Relaxed structures: WMoSi4

Films of WMoSi4 with (110) faces were cut to different thicknesses. Each has the bulk's composition, and bare surfaces. Indices refer to the conventional cell of the ordered crystal (C2/m). On the tetragonal axes of the simpler crystal in which Mo and W aren't told apart, (110) is of the type {101}. The in-plane lattice was held at the bulk's, and all atoms relaxed.

WMoSi4 (C2/m), relaxed in PBEsol (GPAW):
{"group": "C2/m", "cell": {"a": 8.458, "b": 3.2, "c": 6.4, "beta": 112.23}, "sites": [["Mo", "2c", 0, 0, 0.5], ["Si", "4i", 0.1653, 0.5, 0.3332], ["Si", "4i", 0.1654, 0.5, 0.8321], ["W", "2a", 0, 0, 0]]}

The (110) surface of WMoSi4 (C2/m), 5.9 Å film, relaxed in PBEsol (GPAW):
12
Lattice="4.5214 -0.0001 0 -2.2564 5.9863 0 0 0 17.9456" pbc="T T F"
Si 1.048 1.301 6.663
Si 2.181 4.322 6.66
W 3.321 0.451 7.547
Mo -0.061 3.447 7.54
Si 2.26 2.58 8.473
Si -1.137 5.551 8.482
Si 0.003 1.721 9.463
Si 1.128 4.692 9.473
W 2.323 0.834 10.399
Mo -1.072 3.825 10.406
Si 1.207 2.95 11.286
Si -2.181 5.971 11.283

The (110) surface of WMoSi4 (C2/m), 8.9 Å film, relaxed in PBEsol (GPAW):
18
Lattice="4.5214 -0.0001 0 -2.2564 5.9863 0 0 0 20.908" pbc="T T F"
Si 1.046 1.303 6.636
Si 2.17 4.317 6.635
W 3.338 0.45 7.569
Mo -0.052 3.439 7.559
Si 2.253 2.578 8.45
Si -1.139 5.553 8.456
Si -0.003 1.724 9.455
Si 1.121 4.696 9.451
W 2.256 0.857 10.454
Mo -1.133 3.85 10.454
Si 1.134 3.004 11.457
Si 2.259 5.976 11.453
Si 3.395 2.147 12.452
Si 0.002 5.122 12.458
W 1.173 1.264 13.339
Mo 2.307 4.262 13.349
Si 3.465 0.411 14.272
Si 0.085 3.383 14.273

The (110) surface of WMoSi4 (C2/m), 11.8 Å film, relaxed in PBEsol (GPAW):
24
Lattice="4.5214 -0.0001 0 -2.2564 5.9863 0 0 0 23.8705" pbc="T T F"
Si 1.046 1.309 6.624
Si 2.166 4.32 6.625
W 3.338 0.451 7.564
Mo -0.052 3.44 7.561
Si 2.249 2.58 8.443
Si -1.143 5.558 8.449
Si -0.012 1.726 9.45
Si 1.113 4.701 9.448
W 2.249 0.861 10.469
Mo -1.141 3.853 10.471
Si 1.13 3.002 11.441
Si 2.256 5.982 11.439
Si 3.388 2.147 12.431
Si -0.008 5.127 12.43
W 1.13 1.282 13.401
Mo 2.263 4.276 13.4
Si 3.391 0.417 14.421
Si 0.01 3.428 14.423
Si 2.266 2.571 15.421
Si -1.126 5.549 15.427
W 0.041 1.692 16.306
Mo 1.174 4.689 16.31
Si 2.333 0.834 17.247
Si -1.044 3.809 17.246
